Relaxed structures: GeS

One point defect at a time was put into a sheet of GeS: S vacancy; Ge vacancy. The perfect cell has 32 atoms. Its lattice was held, and the atoms relaxed.

A sheet of GeS, relaxed in r2SCAN:
32
Lattice="13.8256 0 0 -6.9128 11.9733 0 0 0 14.3563" pbc="T T F"
Ge 0 0 6.508
Ge 3.456 0 6.508
Ge 6.913 0 6.508
Ge 10.369 0 6.508
Ge -1.728 2.993 6.508
Ge 1.728 2.993 6.508
Ge 5.185 2.993 6.508
Ge 8.641 2.993 6.508
Ge -3.456 5.987 6.508
Ge 0 5.987 6.508
Ge 3.456 5.987 6.508
Ge 6.913 5.987 6.508
Ge -5.185 8.98 6.508
Ge -1.728 8.98 6.508
Ge 1.728 8.98 6.508
Ge 5.185 8.98 6.508
S 0 1.996 7.848
S 3.456 1.996 7.848
S 6.913 1.996 7.848
S 10.369 1.996 7.848
S -1.728 4.989 7.848
S 1.728 4.989 7.848
S 5.185 4.989 7.848
S 8.641 4.989 7.848
S -3.456 7.982 7.848
S 0 7.982 7.848
S 3.456 7.982 7.848
S 6.913 7.982 7.848
S -5.185 10.976 7.848
S -1.728 10.976 7.848
S 1.728 10.976 7.848
S 5.185 10.976 7.848

A sheet of GeS, relaxed in PBEsol:
32
Lattice="13.6528 0 0 -6.8264 11.8237 0 0 0 14.3563" pbc="T T F"
Ge 0 0 6.497
Ge 3.413 0 6.497
Ge 6.826 0 6.497
Ge 10.24 0 6.497
Ge -1.707 2.956 6.497
Ge 1.707 2.956 6.497
Ge 5.12 2.956 6.497
Ge 8.533 2.956 6.497
Ge -3.413 5.912 6.497
Ge 0 5.912 6.497
Ge 3.413 5.912 6.497
Ge 6.826 5.912 6.497
Ge -5.12 8.868 6.497
Ge -1.707 8.868 6.497
Ge 1.707 8.868 6.497
Ge 5.12 8.868 6.497
S 0 1.971 7.859
S 3.413 1.971 7.859
S 6.826 1.971 7.859
S 10.24 1.971 7.859
S -1.707 4.927 7.859
S 1.707 4.927 7.859
S 5.12 4.927 7.859
S 8.533 4.927 7.859
S -3.413 7.882 7.859
S 0 7.882 7.859
S 3.413 7.882 7.859
S 6.826 7.882 7.859
S -5.12 10.838 7.859
S -1.707 10.838 7.859
S 1.707 10.838 7.859
S 5.12 10.838 7.859

A neutral S vacancy in a sheet of GeS, 32-atom cell, relaxed in r2SCAN:
31
Lattice="13.8256 0 0 -6.9128 11.9733 0 0 0 14.3563" pbc="T T F"
Ge 3.457 -0.001 6.487
Ge 10.368 -0.001 6.487
Ge 5.149 3.004 6.501
Ge 8.677 3.004 6.501
Ge 3.448 5.95 6.501
Ge 10.378 5.95 6.501
Ge 0 5.988 6.487
Ge 6.913 5.987 6.526
Ge -1.721 8.984 6.502
Ge 1.721 8.984 6.502
Ge 5.212 9.006 6.501
Ge 8.613 9.006 6.501
Ge 0 11.965 6.502
Ge 0 0.296 6.616
Ge -1.472 2.845 6.616
Ge 1.472 2.845 6.616
S 3.386 1.987 7.82
S 6.913 1.997 7.822
S 10.44 1.987 7.82
S -1.686 4.932 7.82
S 1.686 4.932 7.82
S -3.458 7.981 7.822
S 0 7.978 7.846
S 3.458 7.981 7.822
S -5.213 11.041 7.82
S -1.732 10.978 7.846
S 1.732 10.978 7.846
S 5.213 11.041 7.82
S 5.175 4.983 7.858
S 8.651 4.983 7.858
S 6.913 7.993 7.858

A neutral S vacancy in a sheet of GeS, 32-atom cell, relaxed in PBEsol:
31
Lattice="13.6528 0 0 -6.8264 11.8237 0 0 0 14.3563" pbc="T T F"
Ge 5.085 2.971 6.49
Ge 8.568 2.971 6.49
Ge 0 5.926 6.473
Ge 3.409 5.874 6.49
Ge 6.826 5.912 6.524
Ge 10.244 5.874 6.49
Ge -1.694 8.875 6.503
Ge 1.694 8.875 6.503
Ge 5.151 8.89 6.49
Ge 8.502 8.89 6.49
Ge -3.401 11.816 6.473
Ge 0 11.809 6.503
Ge 3.401 11.816 6.473
Ge 0 0.303 6.586
Ge -1.444 2.805 6.586
Ge 1.444 2.805 6.586
S 3.337 1.962 7.822
S 6.826 1.974 7.836
S 10.316 1.962 7.822
S -1.661 4.864 7.822
S 1.661 4.864 7.822
S -3.416 7.881 7.836
S 3.416 7.881 7.836
S -5.151 10.909 7.822
S 5.151 10.909 7.822
S 5.11 4.921 7.878
S 8.543 4.921 7.878
S 0 7.877 7.873
S 6.826 7.894 7.878
S -1.712 10.841 7.873
S 1.712 10.841 7.873

A neutral Ge vacancy in a sheet of GeS, 32-atom cell, spin-polarized, relaxed in r2SCAN:
31
Lattice="13.8256 0 0 -6.9128 11.9733 0 0 0 14.3563" pbc="T T F"
Ge 6.913 0.022 6.443
Ge 0 5.991 6.438
Ge 3.476 5.976 6.443
Ge 10.35 5.976 6.443
Ge -1.724 8.978 6.438
Ge 1.724 8.978 6.438
Ge 3.412 0.023 6.604
Ge 10.414 0.023 6.604
Ge 1.725 2.943 6.604
Ge 12.1 2.943 6.604
Ge 5.147 2.971 6.56
Ge 8.679 2.971 6.56
Ge 6.913 6.031 6.56
Ge 5.226 9.007 6.604
Ge 8.599 9.007 6.604
S 0 2.006 7.762
S -1.735 5.035 7.788
S 1.735 5.035 7.788
S -3.419 7.953 7.788
S 0 7.982 7.776
S 3.419 7.953 7.788
S -5.175 10.97 7.762
S -1.685 10.958 7.788
S 1.685 10.958 7.788
S 5.175 10.97 7.762
S 6.913 1.978 7.854
S 5.169 4.998 7.854
S 8.657 4.998 7.854
S 3.446 1.99 7.967
S 10.379 1.99 7.967
S 6.913 7.994 7.967

A neutral Ge vacancy in a sheet of GeS, 32-atom cell, spin-polarized, relaxed in PBEsol:
31
Lattice="13.6528 0 0 -6.8264 11.8237 0 0 0 14.3563" pbc="T T F"
Ge 6.826 0.008 6.454
Ge 0 5.926 6.462
Ge 3.42 5.908 6.454
Ge 10.232 5.908 6.454
Ge -1.695 8.861 6.462
Ge 1.695 8.861 6.462
Ge 3.397 0.043 6.563
Ge 10.255 0.043 6.563
Ge 1.736 2.921 6.563
Ge 5.069 2.927 6.557
Ge 8.583 2.927 6.557
Ge 11.917 2.921 6.563
Ge 6.826 5.97 6.557
Ge 5.165 8.86 6.563
Ge 8.488 8.86 6.563
S 0 1.933 7.685
S -5.152 10.857 7.685
S 5.152 10.857 7.685
S -1.707 4.963 7.825
S 1.707 4.963 7.825
S -3.382 7.864 7.825
S 0 7.882 7.839
S 3.382 7.864 7.825
S -1.675 10.821 7.825
S 1.675 10.821 7.825
S 6.826 1.952 7.866
S 5.104 4.936 7.866
S 8.549 4.936 7.866
S 3.396 1.961 7.987
S 10.256 1.961 7.987
S 6.826 7.902 7.987
